Relaxed structures: KBa2BiO5

Biaxial strain was applied to KBa2BiO5 in the (010) plane. Positive strain is tensile. Indices refer to the conventional cell of the ordered crystal (Immm). The atoms and the rest of the lattice relaxed, so that the only stress is the imposed one.

KBa2BiO5 (Immm), relaxed in r2SCAN:
{"group": "Immm", "cell": {"a": 4.28, "b": 6.479, "c": 12.22}, "sites": [["Ba", "4j", 0, 0.5, 0.2236], ["Bi", "2c", 0, 0, 0.5], ["K", "2a", 0, 0, 0], ["O", "2d", 0, 0.5, 0], ["O", "8l", 0, 0.2203, 0.3726]]}

KBa2BiO5 (Immm), -1% biaxial strain in the (010) plane, relaxed in r2SCAN:
{"group": "Immm", "cell": {"a": 4.237, "b": 6.534, "c": 12.098}, "sites": [["Ba", "4j", 0, 0.5, 0.2252], ["Bi", "2c", 0, 0, 0.5], ["K", "2a", 0, 0, 0], ["O", "2d", 0, 0.5, 0], ["O", "8l", 0, 0.2194, 0.3722]]}

KBa2BiO5 (Immm), -2% biaxial strain in the (010) plane, relaxed in r2SCAN:
{"group": "Immm", "cell": {"a": 4.195, "b": 6.59, "c": 11.976}, "sites": [["Ba", "4j", 0, 0.5, 0.2269], ["Bi", "2c", 0, 0, 0.5], ["K", "2a", 0, 0, 0], ["O", "2d", 0, 0.5, 0], ["O", "8l", 0, 0.2184, 0.3718]]}

KBa2BiO5 (Immm), -2% biaxial strain in the (010) plane, relaxed in PBEsol:
{"group": "Immm", "cell": {"a": 4.192, "b": 6.548, "c": 11.883}, "sites": [["Ba", "4j", 0, 0.5, 0.2264], ["Bi", "2c", 0, 0, 0.5], ["K", "2a", 0, 0, 0], ["O", "2d", 0, 0.5, 0], ["O", "8l", 0, 0.2197, 0.3702]]}

KBa2BiO5 (Immm), -3% biaxial strain in the (010) plane, relaxed in r2SCAN:
{"group": "Immm", "cell": {"a": 4.152, "b": 6.648, "c": 11.854}, "sites": [["Ba", "4j", 0, 0.5, 0.2287], ["Bi", "2c", 0, 0, 0.5], ["K", "2a", 0, 0, 0], ["O", "2d", 0, 0.5, 0], ["O", "8l", 0, 0.2174, 0.3714]]}

KBa2BiO5 (Immm), -3% biaxial strain in the (010) plane, relaxed in PBEsol:
{"group": "Immm", "cell": {"a": 4.149, "b": 6.607, "c": 11.761}, "sites": [["Ba", "4j", 0, 0.5, 0.228], ["Bi", "2c", 0, 0, 0.5], ["K", "2a", 0, 0, 0], ["O", "2d", 0, 0.5, 0], ["O", "8l", 0, 0.2187, 0.3698]]}

KBa2BiO5 (Immm), -3% biaxial strain in the (010) plane, other dimensions held, relaxed in r2SCAN:
{"group": "Immm", "cell": {"a": 4.152, "b": 6.479, "c": 11.854}, "sites": [["Ba", "4j", 0, 0.5, 0.2271], ["Bi", "2c", 0, 0, 0.5], ["K", "2a", 0, 0, 0], ["O", "2d", 0, 0.5, 0], ["O", "8l", 0, 0.2216, 0.3721]]}

KBa2BiO5 (Immm), -3% biaxial strain in the (010) plane, other dimensions held, relaxed in PBEsol:
{"group": "Immm", "cell": {"a": 4.149, "b": 6.436, "c": 11.761}, "sites": [["Ba", "4j", 0, 0.5, 0.2264], ["Bi", "2c", 0, 0, 0.5], ["K", "2a", 0, 0, 0], ["O", "2d", 0, 0.5, 0], ["O", "8l", 0, 0.223, 0.3705]]}
